Relaxed structures: Co2Ni3Al5

One point defect at a time was put into Co2Ni3Al5: Al vacancy (site 3 of 3); Co vacancy; Ni vacancy (site 2 of 2). The perfect cell has 40 atoms. Its lattice was held, and the atoms relaxed.

Co2Ni3Al5 (P4/mmm), relaxed in PBEsol:
{"group": "P4/mmm", "cell": {"a": 2.825, "c": 14.469}, "sites": [["Al", "1d", 0.5, 0.5, 0.5], ["Al", "2h", 0.5, 0.5, 0.1012], ["Al", "2h", 0.5, 0.5, 0.2981], ["Co", "2g", 0, 0, 0.1989], ["Ni", "1a", 0, 0, 0], ["Ni", "2g", 0, 0, 0.3988]]}

Co2Ni3Al5 (P4/mmm), relaxed in r2SCAN:
{"group": "P4/mmm", "cell": {"a": 2.825, "c": 14.479}, "sites": [["Al", "1d", 0.5, 0.5, 0.5], ["Al", "2h", 0.5, 0.5, 0.1009], ["Al", "2h", 0.5, 0.5, 0.2983], ["Co", "2g", 0, 0, 0.1987], ["Ni", "1a", 0, 0, 0], ["Ni", "2g", 0, 0, 0.3986]]}

A neutral Al vacancy (site 3 of 3) in Co2Ni3Al5 (P4/mmm), 40-atom cell, relaxed in PBEsol:
{"group": "I4mm", "cell": {"a": 5.651, "c": 28.937}, "sites": [["Al", "2a", 0, 0, 0.1021], ["Al", "2a", 0, 0, 0.2006], ["Al", "2a", 0, 0, 0.3965], ["Al", "2a", 0, 0, 0.4993], ["Al", "2a", 0, 0, 0.6019], ["Al", "2a", 0, 0, 0.7022], ["Al", "2a", 0, 0, 0.8006], ["Al", "2a", 0, 0, 0.8958], ["Al", "2a", 0, 0, 0.9995], ["Al", "4b", 0, 0.5, 0.102], ["Al", "4b", 0, 0.5, 0.201], ["Al", "4b", 0, 0.5, 0.3006], ["Al", "4b", 0, 0.5, 0.3971], ["Al", "4b", 0, 0.5, 0.4995], ["Co", "8c", 0.2465, 0.2465, 0.3477], ["Co", "8c", 0.2493, 0.2493, 0.6522], ["Ni", "8c", 0.2447, 0.2447, 0.2513], ["Ni", "8c", 0.2494, 0.2494, 0.9478], ["Ni", "8c", 0.2499, 0.2499, 0.051]]}

A neutral Al vacancy (site 3 of 3) in Co2Ni3Al5 (P4/mmm), 40-atom cell, relaxed in r2SCAN:
{"group": "I4mm", "cell": {"a": 5.65, "c": 28.959}, "sites": [["Al", "2a", 0, 0, 0.1019], ["Al", "2a", 0, 0, 0.2007], ["Al", "2a", 0, 0, 0.3964], ["Al", "2a", 0, 0, 0.4993], ["Al", "2a", 0, 0, 0.6018], ["Al", "2a", 0, 0, 0.7022], ["Al", "2a", 0, 0, 0.8005], ["Al", "2a", 0, 0, 0.896], ["Al", "2a", 0, 0, 0.9995], ["Al", "4b", 0, 0.5, 0.1018], ["Al", "4b", 0, 0.5, 0.2011], ["Al", "4b", 0, 0.5, 0.3006], ["Al", "4b", 0, 0.5, 0.3971], ["Al", "4b", 0, 0.5, 0.4995], ["Co", "8c", 0.2474, 0.2474, 0.3478], ["Co", "8c", 0.2493, 0.2493, 0.6523], ["Ni", "8c", 0.2452, 0.2452, 0.2512], ["Ni", "8c", 0.2496, 0.2496, 0.9477], ["Ni", "8c", 0.2499, 0.2499, 0.0511]]}

A neutral Co vacancy in Co2Ni3Al5 (P4/mmm), 40-atom cell, spin-polarized, relaxed in PBEsol:
{"group": "I4mm", "cell": {"a": 5.651, "c": 28.937}, "sites": [["Al", "8c", 0.2442, 0.2442, 0.4482], ["Al", "8c", 0.2449, 0.2449, 0.3524], ["Al", "8c", 0.2476, 0.2476, 0.7506], ["Al", "8c", 0.249, 0.249, 0.0499], ["Al", "8c", 0.2498, 0.2498, 0.1488], ["Co", "2a", 0, 0, 0.0993], ["Co", "2a", 0, 0, 0.599], ["Co", "2a", 0, 0, 0.9009], ["Co", "4b", 0, 0.5, 0.0987], ["Co", "4b", 0, 0.5, 0.4006], ["Ni", "2a", 0, 0, 0.2005], ["Ni", "2a", 0, 0, 0.2985], ["Ni", "2a", 0, 0, 0.5018], ["Ni", "2a", 0, 0, 0.6987], ["Ni", "2a", 0, 0, 0.8023], ["Ni", "2a", 0, 0, 0.9986], ["Ni", "4b", 0, 0.5, 0.1997], ["Ni", "4b", 0, 0.5, 0.3025], ["Ni", "4b", 0, 0.5, 0.4984]]}

A neutral Co vacancy in Co2Ni3Al5 (P4/mmm), 40-atom cell, spin-polarized, relaxed in r2SCAN (doubtful):
{"group": "I4mm", "cell": {"a": 5.65, "c": 28.959}, "sites": [["Al", "8c", 0.2452, 0.2452, 0.4481], ["Al", "8c", 0.2462, 0.2462, 0.3524], ["Al", "8c", 0.2479, 0.2479, 0.7506], ["Al", "8c", 0.248, 0.248, 0.0499], ["Al", "8c", 0.2489, 0.2489, 0.1489], ["Co", "2a", 0, 0, 0.0996], ["Co", "2a", 0, 0, 0.5991], ["Co", "2a", 0, 0, 0.9009], ["Co", "4b", 0, 0.5, 0.0988], ["Co", "4b", 0, 0.5, 0.4007], ["Ni", "2a", 0, 0, 0.2004], ["Ni", "2a", 0, 0, 0.2984], ["Ni", "2a", 0, 0, 0.5018], ["Ni", "2a", 0, 0, 0.6988], ["Ni", "2a", 0, 0, 0.8019], ["Ni", "2a", 0, 0, 0.9987], ["Ni", "4b", 0, 0.5, 0.1999], ["Ni", "4b", 0, 0.5, 0.3024], ["Ni", "4b", 0, 0.5, 0.4983]]}

A neutral Ni vacancy (site 2 of 2) in Co2Ni3Al5 (P4/mmm), 40-atom cell, relaxed in PBEsol:
{"group": "I4/mmm", "cell": {"a": 5.651, "c": 28.937}, "sites": [["Al", "8f", 0.25, 0.25, 0.25], ["Al", "16m", 0.2436, 0.2436, 0.0492], ["Al", "16m", 0.2481, 0.2481, 0.3517], ["Co", "4e", 0, 0, 0.1012], ["Co", "4e", 0, 0, 0.4024], ["Co", "8g", 0, 0.5, 0.0978], ["Ni", "2b", 0, 0, 0.5], ["Ni", "4c", 0, 0.5, 0], ["Ni", "4e", 0, 0, 0.1987], ["Ni", "4e", 0, 0, 0.3002], ["Ni", "8g", 0, 0.5, 0.1988]]}

A neutral Ni vacancy (site 2 of 2) in Co2Ni3Al5 (P4/mmm), 40-atom cell, relaxed in r2SCAN:
{"group": "I4/mmm", "cell": {"a": 5.65, "c": 28.959}, "sites": [["Al", "8f", 0.25, 0.25, 0.25], ["Al", "16m", 0.2435, 0.2435, 0.0491], ["Al", "16m", 0.2482, 0.2482, 0.3517], ["Co", "4e", 0, 0, 0.1011], ["Co", "4e", 0, 0, 0.4026], ["Co", "8g", 0, 0.5, 0.0977], ["Ni", "2b", 0, 0, 0.5], ["Ni", "4c", 0, 0.5, 0], ["Ni", "4e", 0, 0, 0.1987], ["Ni", "4e", 0, 0, 0.3004], ["Ni", "8g", 0, 0.5, 0.1987]]}
